Relaxed structures: MoTe2

In MoTe2, every Mo atom was replaced by Nb or W. Each began in the structure of MoTe2, and the atoms and the lattice relaxed within its symmetry.

MoTe2 (R3m), relaxed in rVV10 (VASP):
{"group": "R3m", "cell": {"a": 3.61, "c": 21.35}, "sites": [["Mo", "3a", 0, 0, 0.6668], ["Te", "3a", 0, 0, 0.2479], ["Te", "3a", 0, 0, 0.4189]]}

MoTe2 (R3m), relaxed in optB88-vdW (CP2K):
{"group": "R3m", "cell": {"a": 3.62, "c": 21.639}, "sites": [["Mo", "3a", 0, 0, 0.6668], ["Te", "3a", 0, 0, 0.2496], ["Te", "3a", 0, 0, 0.4172]]}

NbTe2 (R3m), relaxed in rVV10 (VASP):
{"group": "R3m", "cell": {"a": 3.74, "c": 20.875}, "sites": [["Nb", "3a", 0, 0, 0.6669], ["Te", "3a", 0, 0, 0.2447], ["Te", "3a", 0, 0, 0.422]]}

WTe2 (R3m), relaxed in rVV10 (VASP) (doubtful):
{"group": "R3m", "cell": {"a": 3.61, "c": 21.489}, "sites": [["Te", "3a", 0, 0, 0.2482], ["Te", "3a", 0, 0, 0.4186], ["W", "3a", 0, 0, 0.6668]]}

WTe2 (R3m), relaxed in optB88-vdW (CP2K):
{"group": "R3m", "cell": {"a": 3.618, "c": 21.76}, "sites": [["Te", "3a", 0, 0, 0.5831], ["Te", "3a", 0, 0, 0.7501], ["W", "3a", 0, 0, 0.3332]]}

NbTe2 (R3m), held on the lattice of MoTe2, relaxed in rVV10 (VASP):
{"group": "R3m", "cell": {"a": 3.61, "c": 21.355}, "sites": [["Nb", "3a", 0, 0, 0.6668], ["Te", "3a", 0, 0, 0.2443], ["Te", "3a", 0, 0, 0.4225]]}

NbTe2 (R3m), held on the lattice of MoTe2, relaxed in r2SCAN+rVV10 (our DFT code):
{"group": "R3m", "cell": {"a": 3.546, "c": 21.335}, "sites": [["Nb", "3a", 0, 0, 0.3332], ["Te", "3a", 0, 0, 0.5787], ["Te", "3a", 0, 0, 0.7545]]}
